Crystal record: VFe2PtSb8 (P2/m)

The starting structure is that of Fe3NiSb8 (P2/m), with the Fe on one of its sites replaced by V, and Ni replaced by Pt.

VASP relaxed the atoms and the lattice in PBE, with PBE PAW potentials (V_pv, Fe_pv, Sb, Pt), a 520 eV cutoff, Gaussian smearing of 0.1 eV and 8×5×1 k-points along the computed cell's own vectors. The spins are collinear and spin–orbit coupling is left out, so no moment has an orbital part. An atom's moment is the part within a sphere round it, so the atoms' moments needn't add up to the cell's. In a test, such moments on V to Ni lay typically 0.2 to 0.4 μB from measured ordered moments. In a test, a search of spin orders like the one below ended with antiparallel spins for three in four known antiferromagnets, and with parallel ones for seven in eight ferromagnets.

Computing times, on virtual CPUs of a shared server
Method | k-points | Work | Runs | Total CPU time
PBE (VASP) | 8×5×1 | 1 cell of 24 atoms, relaxed | 10 | 9.4 h
A total includes any relaxation, mostly from another method's geometry, and further runs for band edges, spin states, other properties or references, whose cells and meshes can differ.

The PBE formation energy is against the pure elements, each relaxed by the same method, and has no fitted corrections. In a test on known compounds, such values lay typically 0.05 eV per atom from measured enthalpies, and over 0.18 in one case of ten. It doesn't show whether the crystal is stable against other compounds.

The crystal is monoclinic (P2/m). Its 24-atom cell in POSCAR format:
VFe2PtSb8
1.0
0 -3.3621 0
-5.8783 0 -0.0162
0.0123 0 -26.8113
V Fe Sb Pt
2 4 16 2
Direct
0 0 0
0 0 0.5
0.5 0.5044 0.6274
0.5 0.4956 0.8726
0.5 0.5044 0.1274
0.5 0.4956 0.3726
0.5 0.3241 0.5392
0.5 0.3202 0.7873
0.5 0.6798 0.7127
0.5 0.6759 0.9608
0 0.7961 0.5917
0 0.8033 0.8428
0 0.1967 0.6572
0 0.2039 0.9083
0.5 0.3241 0.0392
0.5 0.3202 0.2873
0.5 0.6798 0.2127
0.5 0.6759 0.4608
0 0.7961 0.0917
0 0.8033 0.3428
0 0.1967 0.1572
0 0.2039 0.4083
0 0 0.75
0 0 0.25

Spin moments in μB, in the same order of atoms:
PBE: 1.92 −1.92 −0.94 0.94 0.94 −0.94 0.03 −0.01 0.01 −0.03 0.04 −0.02 0.02 −0.04 −0.03 0.01 −0.01 0.03 −0.04 0.02 −0.02 0.04 0.00 0.00

Net spin moment of the 24-atom cell: PBE gives 0.00 μB
Formation energy: PBE gives −0.115 eV/atom
Volume: PBE gives 22.08 Å³ per atom

In PBE the state given has antiparallel spins that cancel, and no gap or one of under 0.1 eV. Its spins started with sizes of 2.5 μB on V and 3 μB on Fe. The cell was doubled to hold this order. The crystal was first relaxed from a start with parallel spins, and two other patterns of signs were then tried at that geometry. The lower lay 4 meV per atom of Fe or V below the first state, so it was relaxed in its turn and is the one given. The first had parallel spins, with a net moment of 7.69 μB for this cell. So small a difference leaves the true order open. The relaxation kept the symmetry of the atoms and their starting spins. Any distortions of under 0.02 Å were then averaged out.